Relaxed structures: CoCu2

In CoCu2, every Co atom was replaced by Fe or Ru. Each began in the structure of CoCu2, and the atoms and the lattice relaxed within its symmetry.

FeCu2 (Fm-3m), spin-polarized, unstable to distortion according to a learned potential, relaxed in PBE (VASP):
{"group": "Fm-3m", "cell": {"a": 5.597}, "sites": [["Cu", "8c", 0.25, 0.25, 0.25], ["Fe", "4a", 0, 0, 0]]}

RuCu2 (Fm-3m), held on the lattice of CoCu2, spin-polarized, relaxed in PBE (VASP):
{"group": "Fm-3m", "cell": {"a": 5.534}, "sites": [["Cu", "8c", 0.25, 0.25, 0.25], ["Ru", "4a", 0, 0, 0]]}
